Relaxed structures: CoZnO2

The crystal structure of CoZnO2 was changed from P3m1 to R-3m or C2/m. The composition was held, and the atoms and the lattice relaxed within each structure's symmetry.

CoZnO2 (P3m1), spin-polarized, not the ground state, relaxed in PBE (VASP):
{"group": "P3m1", "cell": {"a": 3.253, "c": 5.31}, "sites": [["Co", "1a", 0, 0, 0.5024], ["O", "1a", 0, 0, 0.8759], ["O", "1c", "2/3", "1/3", 0.38], ["Zn", "1c", "2/3", "1/3", 0.0023]]}

CoZnO2 (R-3m), started as R-3m, spin-polarized, not the ground state, relaxed in PBE (VASP):
{"group": "R-3m", "cell": {"a": 2.989, "c": 15.29}, "sites": [["Co", "3b", 0, 0, 0.5], ["O", "6c", 0, 0, 0.25], ["Zn", "3a", 0, 0, 0]]}
